Relaxed structures: Zr3Ti2N5

Films of Zr3Ti2N5 with (100) faces were cut to different thicknesses. Each has the bulk's composition, and bare surfaces. Indices refer to the conventional cell of the ordered crystal (C2/m). On the cubic axes of the simpler crystal in which Ti and Zr aren't told apart, (100) is of the type {310}. The in-plane lattice was held at the bulk's, and all atoms relaxed.

The (100) surface of Zr3Ti2N5 (C2/m), 3.5 Å film, relaxed in PBE (Quantum ESPRESSO):
10
Lattice="7.0596 0 0 0 4.4855 0 0 0 15.8576" pbc="T T F"
N 6.583 0 6.473
Ti 6.647 2.243 6.648
N 1.411 2.243 7.338
Zr 1.438 0 7.532
N 3.516 0 7.929
Zr 3.516 2.243 7.929
Zr 5.593 0 8.326
N 5.62 2.243 8.52
Ti 0.384 2.243 9.209
N 0.448 0 9.385

The (100) surface of Zr3Ti2N5 (C2/m), 7.1 Å film, relaxed in PBE (Quantum ESPRESSO):
20
Lattice="7.0596 0 0 0 4.4855 0 0 0 19.3959" pbc="T T F"
N 6.448 0 6.549
Ti 6.561 2.243 6.767
N 1.397 2.243 7.179
Zr 1.39 0 7.35
N 3.495 0 7.927
Zr 3.416 2.243 8.044
Zr 5.543 0 8.556
N 5.664 2.243 8.587
Ti 0.664 2.243 9.302
N 0.733 0 9.357
N 2.754 2.243 10.039
Ti 2.823 0 10.094
N 4.882 0 10.809
Zr 5.003 2.243 10.84
Zr 0.071 0 11.352
N 7.052 2.243 11.469
Zr 2.097 2.243 12.045
N 2.09 0 12.217
Ti 3.986 0 12.629
N 4.099 2.243 12.847

The (100) surface of Zr3Ti2N5 (C2/m), 10.6 Å film, relaxed in PBE (Quantum ESPRESSO):
30
Lattice="7.0596 0 0 0 4.4855 0 0 0 22.9342" pbc="T T F"
N 6.459 0 6.528
Ti 6.56 2.243 6.758
N 1.384 2.243 7.195
Zr 1.386 0 7.346
N 3.482 0 7.953
Zr 3.407 2.243 8.031
Zr 5.553 0 8.517
N 5.657 2.243 8.592
Ti 0.678 2.243 9.323
N 0.726 0 9.358
Ti 2.811 0 10.13
N 2.749 2.243 10.052
N 4.874 0 10.746
Zr 4.938 2.243 10.759
Zr 7.031 0 11.467
N 7.031 2.243 11.467
N 2.129 0 12.188
Zr 2.065 2.243 12.175
Ti 4.191 0 12.805
N 4.254 2.243 12.882
N 6.277 0 13.576
Ti 6.324 2.243 13.611
N 1.346 2.243 14.343
Zr 1.45 0 14.417
Zr 3.596 2.243 14.903
N 3.521 0 14.981
Zr 5.616 0 15.589
N 5.619 2.243 15.74
Ti 0.442 2.243 16.177
N 0.544 0 16.406

The (100) surface of Zr3Ti2N5 (C2/m), 14.2 Å film, relaxed in PBE (Quantum ESPRESSO):
40
Lattice="7.0596 0 0 0 4.4855 0 0 0 26.4726" pbc="T T F"
N 6.451 0 6.535
Ti 6.557 2.243 6.763
N 1.379 2.243 7.205
Zr 1.382 0 7.345
N 3.484 0 7.949
Zr 3.403 2.243 8.03
Zr 5.554 0 8.521
N 5.664 2.243 8.576
N 0.728 0 9.35
Ti 0.681 2.243 9.372
N 2.753 2.243 10.038
Ti 2.804 0 10.136
N 4.858 0 10.769
Zr 4.93 2.243 10.757
Zr 7.011 0 11.447
N 7.027 2.243 11.488
Zr 2.093 2.243 12.149
N 2.128 0 12.181
Ti 4.232 0 12.858
N 4.247 2.243 12.894
N 6.271 0 13.579
Ti 6.286 2.243 13.614
Zr 1.365 0 14.323
N 1.331 2.243 14.292
N 3.491 0 14.985
Zr 3.507 2.243 15.026
Zr 5.588 0 15.716
N 5.66 2.243 15.703
Ti 0.655 2.243 16.337
N 0.706 0 16.435
Ti 2.777 0 17.101
N 2.731 2.243 17.122
N 4.854 0 17.897
Zr 4.964 2.243 17.952
Zr 0.055 0 18.443
N 7.034 2.243 18.524
Zr 2.077 2.243 19.127
N 2.079 0 19.268
Ti 3.961 0 19.71
N 4.068 2.243 19.937
